Relaxed structures: Ba4GeBr4

One point defect at a time was put into Ba4GeBr4: Ge-on-Br antisite (5-fold site); Ba vacancy (next to 5 Br and 1 Ge); Ba vacancy (next to 4 Br and 2 Ge). The perfect cell has 27 atoms. Its lattice was held, and the atoms relaxed.

Ba4GeBr4 (C2/m), relaxed in r2SCAN:
{"group": "C2/m", "cell": {"a": 16.213, "b": 4.836, "c": 11.729, "beta": 120.46}, "sites": [["Ba", "4i", 0.0795, 0.5, 0.8931], ["Ba", "4i", 0.1963, 0, 0.2779], ["Br", "4i", 0.1257, 0.5, 0.3999], ["Br", "4i", 0.2047, 0, 0.814], ["Ge", "2a", 0, 0, 0]]}

Ba4GeBr4 (C2/m), relaxed in PBEsol:
{"group": "C2/m", "cell": {"a": 15.942, "b": 4.758, "c": 11.611, "beta": 120.75}, "sites": [["Ba", "4i", 0.0798, 0.5, 0.8928], ["Ba", "4i", 0.1989, 0, 0.2786], ["Br", "4i", 0.1268, 0.5, 0.3973], ["Br", "4i", 0.2042, 0, 0.8157], ["Ge", "2a", 0, 0, 0]]}

A neutral Ge-on-Br antisite (5-fold site) in Ba4GeBr4 (C2/m), 27-atom cell, spin-polarized, relaxed in r2SCAN:
27
Lattice="8.1063 -7.2534 0.045 8.1063 7.2534 0.045 -6.0023 0 10.0765" pbc="T T T"
Ge 8.126 2.439 0.049
Ge 8.126 7.232 0.049
Ba 6.163 -4.825 1.127
Ba 6.163 -0.01 1.127
Ba 6.027 4.836 1.067
Br 3.685 -2.418 1.888
Br 11.799 0.1 2.049
Br 3.693 2.318 2.004
Ba 9.718 -2.418 2.857
Ba 1.502 -0.033 2.858
Ba 9.609 2.451 2.903
Br 7.77 -4.812 4.034
Br 7.77 -0.024 4.034
Br 7.688 4.836 4.099
Br 2.445 -4.889 6.083
Br 2.445 0.053 6.083
Br 2.481 4.836 6.065
Ba 0.671 -2.418 7.256
Ba 8.565 -0.07 7.321
Ba 0.458 2.488 7.276
Br -1.539 -0.099 8.239
Br 6.567 2.517 8.284
Ge 6.369 -2.418 8.371
Ba 4.148 -4.896 8.992
Ba 4.148 0.06 8.992
Ba 4.075 4.836 8.982
Ge 2.168 -2.418 10.12

A neutral Ge-on-Br antisite (5-fold site) in Ba4GeBr4 (C2/m), 27-atom cell, spin-polarized, relaxed in PBEsol:
27
Lattice="7.9708 -7.1368 0.0082 7.9708 7.1368 0.0082 -5.9472 0 9.9722" pbc="T T T"
Ba 5.912 4.758 1.042
Ba 6.065 -4.741 1.08
Ba 6.065 -0.017 1.08
Br 3.626 -2.379 1.822
Br 3.652 2.25 1.947
Br 11.623 0.128 1.955
Ba 9.626 -2.379 2.761
Ba 1.499 -0.033 2.824
Ba 9.47 2.412 2.832
Br 7.673 -4.709 3.911
Br 7.673 -0.049 3.911
Br 7.576 4.758 3.995
Br 2.322 -4.848 6.026
Br 2.322 0.09 6.026
Br 2.376 4.758 5.994
Ba 0.613 -2.379 7.14
Ba 8.318 -0.105 7.181
Ba 0.347 2.484 7.173
Br -1.555 -0.099 8.154
Br 6.416 2.478 8.162
Ge 6.144 -2.379 8.322
Ba 3.974 4.758 8.833
Ba 4.035 -4.844 8.855
Ba 4.035 0.086 8.855
Ge 2.118 -2.379 9.966
Ge 2.039 2.407 9.978
Ge 2.039 7.109 9.978

A neutral Ba vacancy (next to 5 Br and 1 Ge) in Ba4GeBr4 (C2/m), 27-atom cell, spin-polarized, relaxed in r2SCAN:
26
Lattice="8.1063 -7.2534 0.045 8.1063 7.2534 0.045 -6.0023 0 10.0765" pbc="T T T"
Ba 6.155 -4.814 1.229
Ba 6.045 0 1.223
Ba 6.155 4.814 1.229
Br 3.755 -2.566 1.729
Br 3.755 2.566 1.729
Br 11.778 0 1.959
Ba 9.648 -2.515 2.916
Ba 9.648 2.515 2.916
Br 7.836 0 4.062
Br 7.408 -4.431 4.222
Br 7.408 4.431 4.222
Br 2.525 -4.832 6.103
Br 2.525 4.832 6.103
Br 2.497 0 6.169
Ba 0.602 -2.383 7.204
Ba 0.602 2.383 7.204
Ba 8.714 0 7.271
Br -1.571 0 8.246
Br 6.587 -2.384 8.283
Br 6.587 2.384 8.283
Ba 4.141 -4.769 9.024
Ba 4.09 0 9.024
Ba 4.141 4.769 9.024
Ge 10.159 0 9.977
Ge 2.098 -2.411 10.116
Ge 2.098 2.411 10.116

A neutral Ba vacancy (next to 5 Br and 1 Ge) in Ba4GeBr4 (C2/m), 27-atom cell, spin-polarized, relaxed in PBEsol:
26
Lattice="7.9708 -7.1368 0.0082 7.9708 7.1368 0.0082 -5.9472 0 9.9722" pbc="T T T"
Ba 6.046 -4.746 1.181
Ba 5.941 0 1.181
Ba 6.046 4.746 1.181
Br 3.708 -2.523 1.674
Br 3.708 2.523 1.674
Br 11.587 0 1.87
Ba 9.513 -2.481 2.843
Ba 9.513 2.481 2.843
Br 7.728 0 3.94
Br 7.272 -4.323 4.118
Br 7.272 4.323 4.118
Br 2.428 -4.753 6.035
Br 2.428 4.753 6.035
Br 2.39 0 6.108
Ba 0.527 -2.353 7.11
Ba 8.503 0 7.122
Ba 0.527 2.353 7.11
Br 6.427 -2.343 8.161
Br -1.589 0 8.163
Br 6.427 2.343 8.161
Ba 4.04 -4.696 8.884
Ba 3.988 0 8.894
Ba 4.04 4.696 8.884
Ge 9.947 0 9.79
Ge 2.021 -2.378 9.977
Ge 2.021 2.378 9.977

A neutral Ba vacancy (next to 4 Br and 2 Ge) in Ba4GeBr4 (C2/m), 27-atom cell, relaxed in r2SCAN:
26
Lattice="8.1063 -7.2534 0.045 8.1063 7.2534 0.045 -6.0023 0 10.0765" pbc="T T T"
Ge 0.008 0 0.074
Ba 6.163 -4.819 1.181
Ba 6.163 4.819 1.181
Br 3.569 -2.675 1.902
Br 11.781 0 1.942
Br 3.569 2.675 1.902
Ba 1.778 0 2.803
Ba 9.519 -2.299 2.93
Ba 9.519 2.299 2.93
Br 7.84 -4.892 4.05
Br 7.84 4.892 4.05
Br 7.709 0 4.276
Br 2.433 -4.758 6.135
Br 2.478 0 6.091
Br 2.433 4.758 6.135
Ba 0.497 -2.322 7.292
Ba 0.497 2.322 7.292
Ba 8.741 0 7.366
Br -1.83 0 7.81
Br 6.593 -2.428 8.297
Br 6.593 2.428 8.297
Ba 4.156 0 8.968
Ba 4.055 -4.8 9.073
Ba 4.055 4.8 9.073
Ge 2.201 -2.39 10.037
Ge 2.201 2.39 10.037

A neutral Ba vacancy (next to 4 Br and 2 Ge) in Ba4GeBr4 (C2/m), 27-atom cell, relaxed in PBEsol:
26
Lattice="7.9708 -7.1368 0.0082 7.9708 7.1368 0.0082 -5.9472 0 9.9722" pbc="T T T"
Ge -0.004 0 0.08
Ba 6.054 -4.734 1.135
Ba 6.054 4.734 1.135
Br 11.597 0 1.845
Br 3.517 -2.625 1.853
Br 3.517 2.625 1.853
Ba 1.77 0 2.771
Ba 9.386 -2.262 2.853
Ba 9.386 2.262 2.853
Br 7.727 -4.819 3.937
Br 7.727 4.819 3.937
Br 7.582 0 4.15
Br 2.382 0 6.023
Br 2.331 -4.681 6.069
Br 2.331 4.681 6.069
Ba 0.422 -2.286 7.184
Ba 8.521 0 7.222
Ba 0.422 2.286 7.184
Br -1.847 0 7.747
Br 6.432 -2.39 8.174
Br 6.432 2.39 8.174
Ba 4.052 0 8.832
Ba 3.942 -4.718 8.941
Ba 3.942 4.718 8.941
Ge 2.121 -2.346 9.892
Ge 2.121 2.346 9.892
